Relaxed structures: PtZn7

Biaxial strain was applied to PtZn7 in the (110) plane. Positive strain is tensile. The atoms and the rest of the lattice relaxed, so that the only stress is the imposed one.

PtZn7 (Fm-3m), relaxed in PBEsol (VASP):
{"group": "Fm-3m", "cell": {"a": 7.622}, "sites": [["Pt", "4a", 0, 0, 0], ["Zn", "4b", 0, 0, 0.5], ["Zn", "24d", 0, 0.25, 0.25]]}

PtZn7 (Fm-3m), relaxed in vdW-DF3-opt2 (Quantum ESPRESSO):
{"group": "Fm-3m", "cell": {"a": 7.66}, "sites": [["Pt", "4a", 0, 0, 0], ["Zn", "4b", 0, 0, 0.5], ["Zn", "24d", 0, 0.25, 0.25]]}

PtZn7 (Fm-3m), relaxed in WC (SIESTA):
{"group": "Fm-3m", "cell": {"a": 7.572}, "sites": [["Pt", "4a", 0, 0, 0], ["Zn", "4b", 0, 0, 0.5], ["Zn", "24d", 0, 0.25, 0.25]]}

PtZn7 (Fm-3m), +0.5% biaxial strain in the (110) plane, relaxed in r2SCAN (VASP) (doubtful: the k-mesh, or the interpolation on it, may be too coarse):
{"group": "Immm", "cell": {"a": 5.386, "b": 5.44, "c": 7.693}, "sites": [["Pt", "2a", 0, 0, 0], ["Zn", "2b", 0, 0.5, 0.5], ["Zn", "2c", 0, 0, 0.5], ["Zn", "2d", 0, 0.5, 0], ["Zn", "8k", 0.25, 0.25, 0.25]]}

PtZn7 (Fm-3m), +0.5% biaxial strain in the (110) plane, relaxed in PBEsol (VASP) (doubtful: the k-mesh, or the interpolation on it, may be too coarse):
{"group": "Immm", "cell": {"a": 5.363, "b": 5.417, "c": 7.661}, "sites": [["Pt", "2a", 0, 0, 0], ["Zn", "2b", 0, 0.5, 0.5], ["Zn", "2c", 0, 0, 0.5], ["Zn", "2d", 0, 0.5, 0], ["Zn", "8k", 0.25, 0.25, 0.25]]}

PtZn7 (Fm-3m), +0.5% biaxial strain in the (110) plane, relaxed in WC (SIESTA) (doubtful: the k-mesh, or the interpolation on it, may be too coarse):
{"group": "Immm", "cell": {"a": 5.33, "b": 5.381, "c": 7.61}, "sites": [["Pt", "2a", 0, 0, 0], ["Zn", "2b", 0, 0.5, 0.5], ["Zn", "2c", 0, 0, 0.5], ["Zn", "2d", 0, 0.5, 0], ["Zn", "8k", 0.25, 0.25, 0.25]]}

PtZn7 (Fm-3m), +1% biaxial strain in the (110) plane, relaxed in r2SCAN (VASP) (doubtful: the k-mesh, or the interpolation on it, may be too coarse):
{"group": "Immm", "cell": {"a": 5.365, "b": 5.467, "c": 7.732}, "sites": [["Pt", "2a", 0, 0, 0], ["Zn", "2b", 0, 0.5, 0.5], ["Zn", "2c", 0, 0, 0.5], ["Zn", "2d", 0, 0.5, 0], ["Zn", "8k", 0.25, 0.25, 0.25]]}

PtZn7 (Fm-3m), +1% biaxial strain in the (110) plane, relaxed in PBEsol (VASP) (doubtful: the k-mesh, or the interpolation on it, may be too coarse):
{"group": "Immm", "cell": {"a": 5.341, "b": 5.444, "c": 7.699}, "sites": [["Pt", "2a", 0, 0, 0], ["Zn", "2b", 0, 0.5, 0.5], ["Zn", "2c", 0, 0, 0.5], ["Zn", "2d", 0, 0.5, 0], ["Zn", "8k", 0.25, 0.25, 0.25]]}

PtZn7 (Fm-3m), +1% biaxial strain in the (110) plane, relaxed in WC (SIESTA) (doubtful: the k-mesh, or the interpolation on it, may be too coarse):
{"group": "Immm", "cell": {"a": 5.309, "b": 5.408, "c": 7.648}, "sites": [["Pt", "2a", 0, 0, 0], ["Zn", "2b", 0, 0.5, 0.5], ["Zn", "2c", 0, 0, 0.5], ["Zn", "2d", 0, 0.5, 0], ["Zn", "8k", 0.25, 0.25, 0.25]]}

PtZn7 (Fm-3m), +1.5% biaxial strain in the (110) plane, relaxed in r2SCAN (VASP) (doubtful: the k-mesh, or the interpolation on it, may be too coarse):
{"group": "Immm", "cell": {"a": 5.344, "b": 5.494, "c": 7.77}, "sites": [["Pt", "2a", 0, 0, 0], ["Zn", "2b", 0, 0.5, 0.5], ["Zn", "2c", 0, 0, 0.5], ["Zn", "2d", 0, 0.5, 0], ["Zn", "8k", 0.25, 0.25, 0.25]]}

PtZn7 (Fm-3m), +1.5% biaxial strain in the (110) plane, relaxed in PBEsol (VASP) (doubtful: the k-mesh, or the interpolation on it, may be too coarse):
{"group": "Immm", "cell": {"a": 5.32, "b": 5.471, "c": 7.737}, "sites": [["Pt", "2a", 0, 0, 0], ["Zn", "2b", 0, 0.5, 0.5], ["Zn", "2c", 0, 0, 0.5], ["Zn", "2d", 0, 0.5, 0], ["Zn", "8k", 0.25, 0.25, 0.25]]}

PtZn7 (Fm-3m), +1.5% biaxial strain in the (110) plane, relaxed in vdW-DF3-opt2 (Quantum ESPRESSO) (doubtful: the k-mesh, or the interpolation on it, may be too coarse):
{"group": "Immm", "cell": {"a": 5.339, "b": 5.497, "c": 7.775}, "sites": [["Pt", "2a", 0, 0, 0], ["Zn", "2b", 0, 0.5, 0.5], ["Zn", "2c", 0, 0, 0.5], ["Zn", "2d", 0, 0.5, 0], ["Zn", "8k", 0.25, 0.25, 0.25]]}

PtZn7 (Fm-3m), +1.5% biaxial strain in the (110) plane, relaxed in WC (SIESTA) (doubtful: the k-mesh, or the interpolation on it, may be too coarse):
{"group": "Immm", "cell": {"a": 5.293, "b": 5.435, "c": 7.686}, "sites": [["Pt", "2a", 0, 0, 0], ["Zn", "2b", 0, 0.5, 0.5], ["Zn", "2c", 0, 0, 0.5], ["Zn", "2d", 0, 0.5, 0], ["Zn", "8k", 0.25, 0.25, 0.25]]}

PtZn7 (Fm-3m), +1.5% biaxial strain in the (110) plane, other dimensions held, relaxed in r2SCAN (VASP):
{"group": "Immm", "cell": {"a": 5.413, "b": 5.494, "c": 7.77}, "sites": [["Pt", "2a", 0, 0, 0], ["Zn", "2b", 0, 0.5, 0.5], ["Zn", "2c", 0, 0, 0.5], ["Zn", "2d", 0, 0.5, 0], ["Zn", "8k", 0.25, 0.25, 0.25]]}

PtZn7 (Fm-3m), +1.5% biaxial strain in the (110) plane, other dimensions held, relaxed in PBEsol (VASP):
{"group": "Immm", "cell": {"a": 5.39, "b": 5.471, "c": 7.737}, "sites": [["Pt", "2a", 0, 0, 0], ["Zn", "2b", 0, 0.5, 0.5], ["Zn", "2c", 0, 0, 0.5], ["Zn", "2d", 0, 0.5, 0], ["Zn", "8k", 0.25, 0.25, 0.25]]}

PtZn7 (Fm-3m), +1.5% biaxial strain in the (110) plane, other dimensions held, relaxed in WC (SIESTA):
{"group": "Immm", "cell": {"a": 5.354, "b": 5.435, "c": 7.686}, "sites": [["Pt", "2a", 0, 0, 0], ["Zn", "2b", 0, 0.5, 0.5], ["Zn", "2c", 0, 0, 0.5], ["Zn", "2d", 0, 0.5, 0], ["Zn", "8k", 0.25, 0.25, 0.25]]}
